Relaxed structures: Ca2VO3

In Ca2VO3, every V atom was replaced by Nb or Ta. Each began in the structure of Ca2VO3, and the atoms and the lattice relaxed within its symmetry.

Ca2VO3 (Immm), spin-polarized, relaxed in r2SCAN (VASP):
{"group": "Immm", "cell": {"a": 3.269, "b": 4.643, "c": 9.773}, "sites": [["Ca", "4i", 0, 0, 0.3338], ["O", "2d", 0, 0.5, 0], ["O", "4j", 0, 0.5, 0.3471], ["V", "2a", 0, 0, 0]]}

Ca2VO3 (Immm), spin-polarized, relaxed in PBEsol (VASP):
{"group": "Immm", "cell": {"a": 3.223, "b": 4.588, "c": 9.667}, "sites": [["Ca", "4i", 0, 0, 0.3333], ["O", "2d", 0, 0.5, 0], ["O", "4j", 0, 0.5, 0.3494], ["V", "2a", 0, 0, 0]]}

Ca2NbO3 (C2/m), unstable to distortion according to a learned potential, relaxed in r2SCAN (VASP) (doubtful: the cells may be in different spin or electronic states, so their differences needn't come from the stated change):
{"group": "C2/m", "cell": {"a": 5.596, "b": 10.232, "c": 3.152, "beta": 124.26}, "sites": [["Ca", "4g", 0, 0.335, 0], ["Nb", "2a", 0, 0, 0], ["O", "2d", 0, 0.5, 0.5], ["O", "4h", 0, 0.162, 0.5]]}

Ca2NbO3 (started in C2/m), unstable to distortion according to a learned potential, relaxed in PBEsol (VASP) (doubtful: it relaxed to a cell whose proportions differ from the given one's by over 8%):
{"group": "Immm", "cell": {"a": 3.135, "b": 4.579, "c": 10.107}, "sites": [["Ca", "4i", 0, 0, 0.3347], ["Nb", "2a", 0, 0, 0], ["O", "2d", 0, 0.5, 0], ["O", "4j", 0, 0.5, 0.3395]]}

Ca2TaO3 (C2/m), unstable to distortion according to a learned potential, relaxed in r2SCAN (VASP) (doubtful: the cells may be in different spin or electronic states, so their differences needn't come from the stated change):
{"group": "C2/m", "cell": {"a": 5.562, "b": 10.279, "c": 3.115, "beta": 124.03}, "sites": [["Ca", "4g", 0, 0.3352, 0], ["O", "2d", 0, 0.5, 0.5], ["O", "4h", 0, 0.1611, 0.5], ["Ta", "2a", 0, 0, 0]]}

Ca2TaO3 (started in C2/m), unstable to distortion according to a learned potential, relaxed in PBEsol (VASP) (doubtful: it relaxed to a cell whose proportions differ from the given one's by over 8%):
{"group": "Immm", "cell": {"a": 3.117, "b": 4.567, "c": 10.115}, "sites": [["Ca", "4i", 0, 0, 0.3344], ["O", "2d", 0, 0.5, 0], ["O", "4j", 0, 0.5, 0.3409], ["Ta", "2a", 0, 0, 0]]}

Ca2NbO3 (Immm), held on the lattice of Ca2VO3, relaxed in r2SCAN (VASP):
{"group": "Immm", "cell": {"a": 3.269, "b": 4.643, "c": 9.773}, "sites": [["Ca", "4i", 0, 0, 0.3333], ["Nb", "2a", 0, 0, 0], ["O", "2d", 0, 0.5, 0], ["O", "4j", 0, 0.5, 0.3402]]}

Ca2NbO3 (Immm), held on the lattice of Ca2VO3, relaxed in PBEsol (VASP):
{"group": "Immm", "cell": {"a": 3.223, "b": 4.588, "c": 9.666}, "sites": [["Ca", "4i", 0, 0, 0.333], ["Nb", "2a", 0, 0, 0], ["O", "2d", 0, 0.5, 0], ["O", "4j", 0, 0.5, 0.3409]]}
